Tetragonal CdRhGe3 from first principles

CdRhGe3 was modelled from LaRhGe3 (I4mm) by replacing La by Cd.

Method
We optimised the atoms and lattice with plane-wave PBEsol in GPAW, keeping the symmetry. For comparison we relaxed it with the machine-learned potential PET-OMat-S.

Computing times, on virtual CPUs of a shared server
Method | k-points | One run
PBEsol (GPAW) | 9×9×9 | 3.2 min on 2 CPUs
LAK (VASP) | 9×9×9 | not given
PET-OMat-S | n/a | under 1 s on 1 CPU
One run is the wall time to compute the 5-atom cell from scratch, at fixed geometry with those k-points, plus any analysis of its bands, orbitals and charges, which differs between methods.

The cell's proportions changed by 26% as it relaxed. The plasma energy is the unscreened one, from the bands' slopes on the Fermi surface, which was sampled on a fine grid of its own, and not on the k-mesh. It is not the plasmon's energy, which is shifted by transitions between bands. Among metals that have been measured, Drude fits to optical data mostly come within 10% of such values for simple and noble metals. They are up to about 40% lower for transition metals and their compounds, and lower still for strongly correlated ones. The mean over directions is a root mean square, and can be far from the value in any one direction: here the values in the basal plane and along c differ by a factor of up to 1.8. The product ρλ of resistivity and mean free path follows from the Fermi surface alone, which was sampled on a fine grid of its own, and not on the k-mesh. It assumes one mean free path λ for all electrons, and gives neither ρ nor λ by itself. The smaller it is, the less resistivity a thin film's or wire's surfaces add. As a guide to real films it is rough: among metals that have been measured, fits to resistivity against thickness match it for some, and are larger for most, at times tenfold. The mean over directions is a harmonic one, and can be far from the value in any one direction: here the values in the basal plane and along c differ by a factor of up to 2.8.

Properties
Property | PBEsol | PET-OMat-S
Formation energy (eV/atom) | −0.104 | −0.060
Volume per atom (Å³) | 18.19 | 19.21
Drude plasma energy (mean over directions), in eV | 5.47 | n/a
Resistivity times mean free path, ρλ (mean over directions), in 10⁻¹⁶ Ω m² | 13.6 | n/a

It has no band gap in PBEsol.

Stability
At 0 K, PET-OMat-S finds a vibration that is very soft or unstable.

Structure
The crystal is tetragonal (I4mm). Its primitive cell in POSCAR format:
CdRhGe3
1.0
0 -3.9853 0
-3.9853 0 0
1.9927 -1.9927 -5.7276
Ge Rh Cd
3 1 1
Direct
0.3386 0.1614 0.3227
0.8386 0.6614 0.3227
0.9904 0.0096 0.0193
0.2045 0.7955 0.591
0.6297 0.3703 0.7406